Computed properties of Ba2Hf2N3F3 (P-4m2)

This crystal was built from Ba2Zr2N3F3 (Pm; itself made from PbTiO3 by substitution) by replacing Zr by Hf.

How was it computed?
PBE: plane-wave DFT (Quantum ESPRESSO), gave the structure
G0W0@PBE: many-body GW (VASP), at the PBE geometry
PET-MAD-S 1.6+D3(BJ): machine-learned potential, relaxed for itself

Computing times, on virtual CPUs of a shared server
Method | k-points | One run
PBE (Quantum ESPRESSO) | 6×6×3 | not given
r2SCAN (GPAW) | 6×6×3 | 9.7 min on 4 CPUs
HSE06@PBE (GPAW) | 3×3×2 | 86 s on 4 CPUs
G0W0@PBE (VASP) | 3×3×1 | not given
PET-MAD-S 1.6+D3(BJ) | n/a | under 1 s on 1 CPU
One run is the wall time to compute the 10-atom cell from scratch, at fixed geometry with those k-points, plus any analysis of its bands, orbitals and charges, which differs between methods.

The G0W0@PBE gap is rough, as its k-mesh is coarse.

Where are the atoms?
The crystal is tetragonal (P-4m2). Its primitive cell in fractional coordinates:
a, b, c = 4.251, 4.251, 8.807 Å; α, β, γ = 90°, 90°, 90°
N 0.5 0.038 0.2346
N 0.5 0.538 0.5
N 0 0.538 0.7654
F 0.5 0.538 0
F 0 0.538 0.2316
F 0.5 0.038 0.7684
Hf 0.5 0.538 0.2693
Hf 0.5 0.538 0.7307
Ba 0 0.038 0
Ba 0 0.038 0.5

What does the calculation predict?
Property | Method and value
Band gap (eV) | PBE gives 2.26, G0W0@PBE gives 3.42
Formation energy (eV/atom) | PBE gives −2.294, PET-MAD-S 1.6+D3(BJ) gives −2.658
Volume per atom (Å³) | PBE gives 15.92, PET-MAD-S 1.6+D3(BJ) gives 15.35
Bulk modulus (GPa) | PET-MAD-S 1.6+D3(BJ) gives 129
Harmonic-mean electron mass (m_e) | PBE gives 0.532

In PBE the gap is nearly direct; the valence edge is mainly N p; the conduction edge is mainly Hf d and Ba d. mBJ in the program VASP has no result, as it failed a test of convergence.

What is known of its stability?
At 0 K, PET-MAD-S 1.6+D3(BJ) finds no imaginary vibration in a supercell of 40 atoms.